Crystal record: HfZrZnIn (P4mm)

HfZrZnIn was modelled from HfTiZnIn (P4mm) by replacing Ti by Zr.

Method
The geometry is from r2SCAN (our DFT code, 500 eV cutoff) under symmetry constraints. Single-point runs followed with RPA@r2SCAN (VASP). Values from the hybrid HSE06 (our DFT code) and PBEsol (our DFT code) follow a separate relaxation.

Computing times, on virtual CPUs of a shared AMD EPYC server
Method | k-points | One run
r2SCAN (our DFT code) | 14×14×5 | 70 s on 1 CPU
PBEsol (our DFT code) | 14×14×5 | 48 s on 1 CPU
SCAN (VASP) | 14×14×5 | not given
mBEEF (VASP) | 14×14×5 | not given
HSE03 (our DFT code) | 11×11×4 | 2.1 min on 4 CPUs
HSE06 (our DFT code) | 11×11×4 | 68 s on 4 CPUs
RPA@r2SCAN (VASP) | n/a | not given
One run is the wall time to compute the 4-atom cell from scratch, at fixed geometry with those k-points, plus any analysis of its bands, orbitals and charges, which differs between methods. The RPA's time for a cell covers about twenty starts of its program, on the primitive cell and several k-meshes, which count as one run.

The RPA's numerical error is about 5 meV per atom in a crystal with a clear gap and 15 in one without, or at times three times that, so it doesn't resolve smaller differences. The Fermi velocity is from interpolated bands, which at times puts it 10 to 20% too low. HSE06 tends to make a metal's bands too wide and its moments too large, so a GGA is often nearer to measurement. The density of states is a broadened average over interpolated bands, and can be 20% or more from the value at the Fermi level itself.

Structure
Tetragonal, P4mm (No. 99), with a = 3.066 Å, c = 8.424 Å
Zr 1a (0, 0, 0.453)
Zn 1b (1/2, 1/2, 0.223)
In 1b (1/2, 1/2, 0.729)
Hf 1a (0, 0, 0.000)

Properties
Property | Method and value
Formation energy (eV/atom) | r2SCAN gives −0.282, HSE06 gives −0.237, PBEsol gives −0.267, RPA@r2SCAN gives −0.235
Volume per atom (Å³) | r2SCAN gives 19.80, HSE06 gives 19.97, PBEsol gives 19.24
Bulk modulus (GPa) | HSE06 gives 105, PBEsol gives 110
Density of states at E_F (states/eV per atom) | r2SCAN gives 0.82, HSE06 gives 0.74, PBEsol gives 0.83
Shear modulus (GPa) | PBEsol gives 49
Debye temperature from elasticity (K) | PBEsol gives 280
Highest phonon at Γ (cm⁻¹) | r2SCAN gives 194, HSE06 gives 187, PBEsol gives 199
Mean Fermi velocity (10⁵ m/s) | r2SCAN gives 3.0, HSE06 gives 3.4, PBEsol gives 3.1

It has no band gap in r2SCAN, and the states at the Fermi level are mainly Zr d and Hf d. It has none in HSE03 or HSE06 either.

Stability
At 0 K, r2SCAN finds no imaginary vibration at the zone centre.